Relaxed structures: NbW2ReSe8

One point defect at a time was put into NbW2ReSe8: Se vacancy (site 2 of 4); W vacancy; Re-on-W antisite. The perfect cell has 24 atoms. Its lattice was held, and the atoms relaxed.

A neutral Se vacancy (site 2 of 4) in NbW2ReSe8 (Imm2), 24-atom cell, relaxed in r2SCAN+D3(BJ):
23
Lattice="-3.3118 0 -5.7326 -3.3118 0 5.7326 -1.6559 13.0734 2.8663" pbc="T T T"
Se -3.312 1.662 -3.846
Se -3.311 4.888 -1.907
Se -3.315 8.208 -1.899
Se -4.939 1.664 -0.915
Se -1.685 1.664 -0.915
W -4.968 6.543 -0.948
Nb -4.968 13.042 0.902
Re -5.045 0.005 0.952
Re -1.578 0.005 0.952
Se -4.967 4.891 0.966
Se -1.656 4.893 0.964
Se -4.968 8.211 0.957
Se -1.656 8.211 0.958
Se -3.312 1.613 1.826
W -6.624 6.554 1.917
W -3.312 6.554 1.917
Se -6.657 11.367 1.974
Se -3.278 11.367 1.974
Se -3.313 4.887 3.825
Se -3.309 8.208 3.833
Se -4.968 11.436 4.722
W -4.967 6.548 4.783
Nb -4.968 13.053 6.667

A neutral Se vacancy (site 2 of 4) in NbW2ReSe8 (Imm2), 24-atom cell, relaxed in rVV10:
23
Lattice="-3.3662 0 -5.8274 -3.3662 0 5.8274 -1.6831 13.1748 2.9137" pbc="T T T"
Se -3.366 1.706 -3.905
Se -3.365 4.907 -1.94
Se -3.37 8.292 -1.931
W -5.05 6.594 -0.965
Se -5.021 1.691 -0.932
Se -1.711 1.69 -0.932
Nb -5.049 13.143 0.911
Re -5.14 0 0.973
Re -1.592 0 0.973
Se -5.049 4.91 0.982
Se -1.683 4.912 0.98
Se -5.049 8.295 0.971
Se -1.683 8.294 0.973
Se -3.366 1.636 1.86
W -6.732 6.606 1.948
W -3.366 6.606 1.949
Se -6.764 11.434 2.003
Se -3.335 11.434 2.003
Se -3.367 4.906 3.887
Se -3.363 8.292 3.896
Se -5.049 11.504 4.803
W -5.049 6.599 4.862
Nb -5.049 13.151 6.781

A neutral W vacancy in NbW2ReSe8 (Imm2), 24-atom cell, relaxed in r2SCAN+D3(BJ):
23
Lattice="-3.3118 0 -5.7326 -3.3118 0 5.7326 -1.6559 13.0734 2.8663" pbc="T T T"
Se -3.313 1.644 -3.866
Se -3.065 4.746 -2.08
Se -3.477 8.013 -1.734
Se -4.968 11.423 -0.997
Se -4.968 1.698 -0.919
Se -1.656 1.691 -0.911
Se -4.958 5.153 0.588
Se -1.646 4.945 0.956
Se -1.651 8.138 1.022
Nb -4.969 13.07 0.957
Se -4.968 8.408 1.321
Se -3.316 1.649 1.861
W -6.494 6.523 1.946
W -3.412 6.513 1.924
Se -6.631 11.375 1.95
Se -3.306 11.377 1.95
Se -3.46 4.818 3.681
Nb -3.312 0.002 3.815
Re -6.626 13.071 3.798
Re -3.314 13.068 3.803
Se -3.273 8.096 3.945
W -4.975 6.587 4.734
Se -4.972 11.415 4.732

A neutral W vacancy in NbW2ReSe8 (Imm2), 24-atom cell, relaxed in rVV10:
23
Lattice="-3.3662 0 -5.8274 -3.3662 0 5.8274 -1.6831 13.1748 2.9137" pbc="T T T"
Se -3.366 1.679 -3.925
Se -3.147 4.772 -2.104
Se -3.525 8.102 -1.767
Se -5.048 11.493 -1.009
Se -5.049 1.732 -0.936
Se -1.682 1.724 -0.928
Se -5.041 5.172 0.59
Re -5.05 -0.001 0.947
Se -1.675 4.961 0.968
Se -1.679 8.214 1.036
Nb -5.049 13.173 0.976
Se -5.049 8.493 1.337
Se -3.368 1.683 1.897
W -6.604 6.567 1.975
W -3.47 6.559 1.955
Se -6.739 11.447 1.98
Se -3.358 11.449 1.98
Se -3.514 4.829 3.743
Nb -3.365 0.004 3.881
Re -3.367 13.17 3.865
Se -3.311 8.171 4.015
W -5.058 6.634 4.81
Se -5.053 11.485 4.815

A neutral Re-on-W antisite in NbW2ReSe8 (Imm2), 24-atom cell, relaxed in r2SCAN+D3(BJ):
24
Lattice="-3.3118 0 -5.7326 -3.3118 0 5.7326 -1.6559 13.0734 2.8663" pbc="T T T"
Se -3.31 1.649 -3.865
Nb -3.312 0 -1.912
Se -3.329 4.922 -1.868
Se -3.33 8.147 -1.861
Re -5.112 6.534 -1.026
Se -4.967 11.427 -0.999
Se -4.966 1.699 -0.917
Se -1.657 1.699 -0.917
Re -4.965 0 0.933
Se -4.942 4.923 0.932
Se -4.942 8.156 0.925
Se -1.64 4.885 0.972
Se -1.64 8.193 0.967
Se -3.312 1.648 1.87
W -6.618 6.541 1.918
Se -6.621 11.37 1.95
Se -3.312 11.374 1.946
W -3.274 6.541 1.992
Nb -3.309 0 3.824
Se -3.335 4.791 3.806
Se -3.334 8.279 3.816
Re -3.313 13.071 3.799
Se -4.968 11.425 4.737
W -4.877 6.534 4.774

A neutral Re-on-W antisite in NbW2ReSe8 (Imm2), 24-atom cell, relaxed in rVV10:
24
Lattice="-3.3662 0 -5.8274 -3.3662 0 5.8274 -1.6831 13.1748 2.9137" pbc="T T T"
Se -3.364 1.684 -3.923
Nb -3.367 0.001 -1.94
Se -3.382 4.939 -1.902
Se -3.384 8.229 -1.894
Re -5.2 6.584 -1.048
Se -5.048 11.496 -1.01
Se -5.048 1.731 -0.935
Se -1.684 1.731 -0.935
Re -5.048 0 0.948
Se -5.023 4.941 0.948
Se -5.023 8.237 0.941
Se -1.667 4.902 0.986
Se -1.667 8.276 0.981
Se -3.366 1.68 1.905
W -6.729 6.591 1.948
W -3.326 6.59 2.031
Se -6.73 11.441 1.979
Se -3.366 11.445 1.975
Nb -3.363 0.002 3.891
Se -3.392 4.797 3.867
Se -3.39 8.372 3.878
Re -3.365 13.172 3.862
W -4.953 6.584 4.85
Se -5.05 11.496 4.82
